Triclinic Cu2ZnSnO4 from first principles

Cu2ZnSnO4 was modelled from Cu2ZnSnO4 (C2/m; itself made from CuInO2 by substitution) by rearranging the Zn and Sn atoms into a pattern of space group P-1.

We optimised the atoms and lattice with plane-wave HSE06 in VASP, keeping the symmetry. For comparison we relaxed it with r2SCAN (VASP) and the machine-learned potential SevenNet-0.

Computing times, on virtual CPUs of a shared Intel Xeon server
Method | k-points | One run
HSE06 (VASP) | 2×2×2 | 16 min on 16 CPUs
r2SCAN (VASP) | 4×4×3 | 5.7 min on 16 CPUs
SevenNet-0 | n/a | under 1 s on 1 CPU
One run is the wall time to compute the 24-atom cell from scratch, at fixed geometry with those k-points, plus any analysis of its bands, orbitals and charges, which differs between methods. Semilocal runs correct the energies, forces and stresses of HSE06 (VASP) for a coarse k-mesh, and a single run's time leaves them out.

The HSE06 k-mesh is coarse, which can put its gap about 0.1 eV off.

data_Cu2ZnSnO4
_symmetry_space_group_name_H-M 'P-1'
_symmetry_Int_Tables_number 2
_cell_length_a 6.365
_cell_length_b 7.533
_cell_length_c 7.535
_cell_angle_alpha 67.39
_cell_angle_beta 65.1
_cell_angle_gamma 78
loop_
_atom_site_label
_atom_site_fract_x
_atom_site_fract_y
_atom_site_fract_z
O1 0.0275 0.0294 0.1547
O2 0.2814 0.3012 0.5128
O3 0.6348 0.6427 0.1771
O4 0.1141 0.6406 0.1791
O5 0.5501 0.0233 0.1543
O6 0.2015 0.6855 0.4878
Cu1 0.7619 0.5007 0.0012
Cu2 0.4172 0.1609 0.3335
Cu3 0.9126 0.1726 0.3344
Zn1 0.5 0.5 0.5
Sn1 0.1729 0.1654 0.8345
Zn2 0.3422 0.831 0.167
Sn2 0 0.5 0.5

Property | HSE06 | r2SCAN | SevenNet-0
Band gap (eV) | 1.85 | 0.77 | n/a
Formation energy (eV/atom) | −1.215 | −1.287 | −1.136
Volume per atom (Å³) | 12.59 | 12.48 | 12.97
Bulk modulus (GPa) | n/a | n/a | 120

In HSE06 the gap is indirect; the conduction edge is mainly Cu d, O s and Sn s. The force field rigid-ion Morse has no result, as it relaxes the crystal to another structure.

At 0 K, SevenNet-0 finds no imaginary vibration in a supercell of 48 atoms.